Relaxed structures: SnSSe

In a sheet of SnSSe, every Sn atom was replaced by Ge, Zr or Hf. Each began in the structure of SnSSe, and the atoms and the in-plane lattice relaxed within its symmetry.

A sheet of SnSSe, relaxed in LDA (VASP):
6
Lattice="3.7008 0 0 0 6.3946 0 0 0 16.2114" pbc="T T F"
Se 0.925 3.731 6.502
S 2.776 0.528 6.658
Sn 0.925 1.578 8.101
Sn 2.776 4.817 8.111
S 0.925 5.867 9.553
Se 2.776 2.663 9.709

A sheet of GeSSe, relaxed in LDA (VASP):
6
Lattice="3.4667 0 0 0 5.9663 0 0 0 16.0108" pbc="T T F"
Se 0.867 3.482 6.488
S 2.6 0.473 6.632
Ge 0.867 1.457 7.989
Ge 2.6 4.509 8.022
S 0.867 5.493 9.378
Se 2.6 2.484 9.522

A sheet of ZrSSe, relaxed in LDA (VASP):
6
Lattice="3.6652 0 0 0 6.3301 0 0 0 16.2429" pbc="T T F"
Se 0.916 3.683 6.52
S 2.749 0.542 6.707
Zr 0.916 1.556 8.107
Zr 2.749 4.775 8.136
S 0.916 5.788 9.536
Se 2.749 2.647 9.723

A sheet of GeSSe, held on the lattice of SnSSe, relaxed in LDA (VASP):
6
Lattice="3.7008 0 0 0 6.3946 0 0 0 16.2114" pbc="T T F"
Se 0.925 3.734 6.659
S 2.776 0.516 6.806
Ge 0.925 1.553 8.121
Ge 2.776 4.841 8.091
S 0.925 5.879 9.405
Se 2.776 2.661 9.552
